Relaxed structures: MgCdIn4O8

One point defect at a time was put into MgCdIn4O8: Mg-on-In antisite (6-fold site); In vacancy (4-fold site); Mg interstitial. The perfect cell has 28 atoms. Its lattice was held, and the atoms relaxed.

MgCdIn4O8 (R3m), relaxed in r2SCAN+D4:
{"group": "R3m", "cell": {"a": 6.415, "c": 15.544}, "sites": [["Cd", "3a", 0, 0, 0.5022], ["In", "3a", 0, 0, 0.1201], ["In", "9b", 0.1693, 0.3386, 0.3323], ["Mg", "3a", 0, 0, 0.8788], ["O", "3a", 0, 0, 0.2557], ["O", "3a", 0, 0, 0.746], ["O", "9b", 0.006, 0.503, 0.2577], ["O", "9b", 0.1755, 0.3511, 0.0758]]}

A neutral Mg-on-In antisite (6-fold site) in MgCdIn4O8 (R3m), 28-atom cell, spin-polarized, relaxed in r2SCAN:
28
Lattice="-3.2142 -5.5672 0 -3.2142 5.5672 0 0 -3.7114 -10.3899" pbc="T T T"
In -1.612 -6.458 -10.387
In -3.185 -3.734 -10.387
O -3.245 -7.358 -9.214
O -4.781 -4.698 -9.214
O -1.639 -4.658 -9.179
O -3.194 -1.844 -9.223
Mg -3.217 1.854 -8.498
Cd -3.26 -5.594 -7.857
In -3.233 -1.867 -7.15
O -3.234 -3.841 -6.419
O -4.943 -0.88 -6.419
O -1.557 -0.899 -6.369
O -3.228 1.848 -6.418
In -4.81 0.934 -5.172
In -1.647 0.931 -5.176
In -3.232 3.676 -5.176
O -3.224 -5.573 -3.995
O -4.845 -2.797 -4.037
O -1.571 -2.821 -3.991
O -3.228 0.05 -3.991
Mg -3.215 -1.856 -3.243
Cd -3.17 1.881 -2.587
In -3.22 -5.57 -1.852
O -3.201 -1.848 -1.203
O -4.73 0.98 -1.174
O -1.651 1.032 -1.152
O -3.146 3.621 -1.152
Mg -4.779 -2.759 -0.017

A neutral Mg-on-In antisite (6-fold site) in MgCdIn4O8 (R3m), 28-atom cell, spin-polarized, relaxed in PBEsol:
28
Lattice="-3.2154 -5.5692 0 -3.2154 5.5692 0 0 -3.7128 -10.3776" pbc="T T T"
In -1.632 -6.474 -10.371
In -3.207 -3.745 -10.371
O -3.246 -7.366 -9.204
O -4.787 -4.698 -9.204
O -1.647 -4.664 -9.165
O -3.193 -1.844 -9.218
Mg -3.207 1.861 -8.5
Cd -3.264 -5.597 -7.851
In -3.233 -1.867 -7.147
O -3.226 -3.836 -6.407
O -4.935 -0.875 -6.407
O -1.55 -0.895 -6.368
O -3.221 1.853 -6.409
In -4.804 0.939 -5.168
In -1.64 0.938 -5.172
In -3.223 3.68 -5.172
O -3.221 -5.573 -3.991
O -4.846 -2.798 -4.017
O -1.559 -2.818 -3.98
O -3.219 0.059 -3.98
Mg -3.21 -1.854 -3.233
Cd -3.17 1.882 -2.584
In -3.232 -5.579 -1.846
O -3.213 -1.855 -1.202
O -4.733 0.98 -1.198
O -1.668 1.027 -1.155
O -3.16 3.611 -1.155
Mg -4.783 -2.762 0.001

A neutral Mg-on-In antisite (6-fold site) in MgCdIn4O8 (R3m), 28-atom cell, spin-polarized, relaxed in r2SCAN+D4:
28
Lattice="-3.2076 -5.5557 0 -3.2076 5.5557 0 0 -3.7038 -10.3624" pbc="T T T"
In -1.608 -6.445 -10.359
In -3.178 -3.726 -10.359
O -3.239 -7.344 -9.188
O -4.772 -4.689 -9.188
O -1.633 -4.647 -9.153
O -3.184 -1.839 -9.2
Mg -3.209 1.851 -8.475
Cd -3.255 -5.583 -7.837
In -3.227 -1.863 -7.132
O -3.227 -3.834 -6.404
O -4.934 -0.878 -6.404
O -1.555 -0.898 -6.353
O -3.222 1.844 -6.404
In -4.801 0.932 -5.158
In -1.644 0.928 -5.163
In -3.226 3.668 -5.163
O -3.218 -5.562 -3.984
O -4.833 -2.79 -4.026
O -1.57 -2.814 -3.979
O -3.222 0.047 -3.979
Mg -3.209 -1.853 -3.234
Cd -3.162 1.878 -2.58
In -3.213 -5.559 -1.846
O -3.196 -1.845 -1.201
O -4.72 0.979 -1.173
O -1.647 1.031 -1.149
O -3.138 3.614 -1.149
Mg -4.769 -2.753 -0.016

A neutral In vacancy (4-fold site) in MgCdIn4O8 (R3m), 28-atom cell, spin-polarized, relaxed in r2SCAN:
27
Lattice="-3.2142 -5.5672 0 -3.2142 5.5672 0 0 -3.7114 -10.3899" pbc="T T T"
In -4.799 -6.482 -10.375
In -1.629 -6.482 -10.375
In -3.214 -3.737 -10.375
O -3.214 -7.377 -9.176
O -4.782 -4.662 -9.176
O -1.647 -4.662 -9.176
O -3.214 -1.856 -9.169
Mg -3.214 1.856 -8.467
Cd -3.214 -5.567 -7.809
In -3.214 -1.856 -7.106
O -3.214 -3.8 -6.441
O -4.898 -0.883 -6.441
O -1.53 -0.883 -6.441
O -3.214 1.856 -6.394
In -4.816 0.931 -5.157
In -1.612 0.931 -5.157
In -3.214 3.705 -5.157
O -3.214 -5.567 -4.217
O -4.868 -2.81 -3.988
O -1.561 -2.81 -3.988
O -3.214 0.053 -3.988
Mg -3.214 -1.856 -3.208
Cd -3.214 1.856 -2.631
O -3.214 -1.856 -1.166
O -4.622 1.043 -1.199
O -1.807 1.043 -1.199
O -3.214 3.481 -1.199

A neutral In vacancy (4-fold site) in MgCdIn4O8 (R3m), 28-atom cell, spin-polarized, relaxed in PBEsol:
27
Lattice="-3.2154 -5.5692 0 -3.2154 5.5692 0 0 -3.7128 -10.3776" pbc="T T T"
In -4.804 -6.486 -10.375
In -1.627 -6.486 -10.375
In -3.215 -3.735 -10.375
O -3.215 -7.372 -9.167
O -4.776 -4.668 -9.167
O -1.654 -4.668 -9.167
O -3.215 -1.856 -9.161
Mg -3.215 1.856 -8.472
Cd -3.215 -5.569 -7.802
In -3.215 -1.856 -7.105
O -3.215 -3.801 -6.43
O -4.899 -0.884 -6.43
O -1.532 -0.884 -6.43
O -3.215 1.856 -6.385
In -4.817 0.932 -5.153
In -1.614 0.932 -5.153
In -3.215 3.706 -5.153
O -3.215 -5.569 -4.209
O -4.881 -2.818 -3.963
O -1.549 -2.818 -3.963
O -3.215 0.067 -3.963
Mg -3.215 -1.856 -3.194
Cd -3.215 1.856 -2.608
O -3.215 -1.856 -1.171
O -4.631 1.039 -1.206
O -1.8 1.039 -1.206
O -3.215 3.49 -1.206

A neutral In vacancy (4-fold site) in MgCdIn4O8 (R3m), 28-atom cell, spin-polarized, relaxed in r2SCAN+D4:
27
Lattice="-3.2076 -5.5557 0 -3.2076 5.5557 0 0 -3.7038 -10.3624" pbc="T T T"
In -4.79 -6.469 -10.352
In -1.625 -6.469 -10.352
In -3.208 -3.729 -10.352
O -3.208 -7.363 -9.151
O -4.773 -4.652 -9.151
O -1.642 -4.652 -9.151
O -3.208 -1.852 -9.147
Mg -3.208 1.852 -8.444
Cd -3.208 -5.556 -7.789
In -3.208 -1.852 -7.087
O -3.208 -3.793 -6.424
O -4.889 -0.881 -6.424
O -1.526 -0.881 -6.424
O -3.208 1.852 -6.378
In -4.807 0.929 -5.14
In -1.608 0.929 -5.14
In -3.208 3.699 -5.14
O -3.208 -5.556 -4.195
O -4.856 -2.804 -3.974
O -1.559 -2.804 -3.974
O -3.208 0.051 -3.974
Mg -3.208 -1.852 -3.199
Cd -3.208 1.852 -2.621
O -3.208 -1.852 -1.166
O -4.619 1.037 -1.201
O -1.796 1.037 -1.201
O -3.208 3.482 -1.201

A neutral Mg interstitial in MgCdIn4O8 (R3m), 28-atom cell, relaxed in r2SCAN:
29
Lattice="-3.2142 -5.5672 0 -3.2142 5.5672 0 0 -3.7114 -10.3899" pbc="T T T"
In -3.103 -3.647 -10.297
O -3.103 -1.754 -9.388
O -3.103 -7.068 -9.175
O -4.697 -4.606 -9.081
O -1.509 -4.606 -9.081
Mg -3.103 2.256 -8.547
Mg -3.103 -5.521 -7.866
Cd -3.103 -0.251 -7.865
O -3.103 -4.083 -6.47
O -4.875 -0.924 -6.515
O -1.331 -0.924 -6.515
O -3.103 1.762 -6.464
In -3.103 -2.113 -5.885
In -4.712 -4.754 -5.198
In -6.318 -1.946 -5.25
In -4.709 0.813 -5.198
O -4.579 -2.791 -4.195
O -1.628 -2.791 -4.195
O -3.103 -0.086 -4.078
O -3.103 -5.67 -4.034
Mg -3.103 -1.849 -3.107
Cd -3.103 1.814 -2.678
In -3.103 -5.517 -1.929
O -3.103 3.638 -1.325
O -3.103 -1.729 -1.186
O -4.632 1.02 -1.206
O -1.575 1.02 -1.206
In -4.694 -2.683 -0.08
In -4.727 2.884 -0.08

A neutral Mg interstitial in MgCdIn4O8 (R3m), 28-atom cell, relaxed in PBEsol:
29
Lattice="-3.2154 -5.5692 0 -3.2154 5.5692 0 0 -3.7128 -10.3776" pbc="T T T"
In -3.105 -3.647 -10.285
O -3.105 -1.753 -9.366
O -3.105 -7.066 -9.167
O -4.702 -4.606 -9.069
O -1.507 -4.606 -9.069
Mg -3.105 2.258 -8.545
Mg -3.105 -5.518 -7.864
Cd -3.105 -0.247 -7.855
O -3.105 -4.076 -6.468
O -4.869 -0.932 -6.51
O -1.34 -0.932 -6.51
O -3.105 1.759 -6.457
In -3.105 -2.109 -5.863
In -4.715 -4.755 -5.193
In -6.32 -1.95 -5.235
In -4.71 0.815 -5.193
O -4.579 -2.793 -4.187
O -1.63 -2.793 -4.187
O -3.105 -0.093 -4.077
O -3.105 -5.672 -4.03
Mg -3.105 -1.855 -3.094
Cd -3.105 1.805 -2.678
In -3.105 -5.519 -1.924
O -3.105 3.632 -1.339
O -3.105 -1.725 -1.176
O -4.629 1.023 -1.21
O -1.58 1.023 -1.21
In -4.698 -2.681 -0.079
In -4.726 2.888 -0.079

A neutral Mg interstitial in MgCdIn4O8 (R3m), 28-atom cell, relaxed in r2SCAN+D4:
29
Lattice="-3.2076 -5.5557 0 -3.2076 5.5557 0 0 -3.7038 -10.3624" pbc="T T T"
In -3.097 -3.64 -10.268
O -3.097 -1.752 -9.357
O -3.097 -7.053 -9.151
O -4.689 -4.593 -9.055
O -1.505 -4.593 -9.055
Mg -3.097 2.254 -8.523
Mg -3.097 -5.511 -7.844
Cd -3.097 -0.247 -7.843
O -3.097 -4.074 -6.457
O -4.869 -0.923 -6.502
O -1.325 -0.923 -6.502
O -3.097 1.76 -6.449
In -3.097 -2.108 -5.873
In -4.702 -4.744 -5.185
In -6.305 -1.943 -5.234
In -4.7 0.811 -5.185
O -4.569 -2.787 -4.181
O -1.625 -2.787 -4.181
O -3.097 -0.09 -4.068
O -3.097 -5.659 -4.023
Mg -3.097 -1.848 -3.099
Cd -3.097 1.809 -2.673
In -3.097 -5.505 -1.923
O -3.097 3.63 -1.323
O -3.097 -1.724 -1.184
O -4.622 1.018 -1.203
O -1.572 1.018 -1.203
In -4.685 -2.677 -0.079
In -4.717 2.879 -0.079
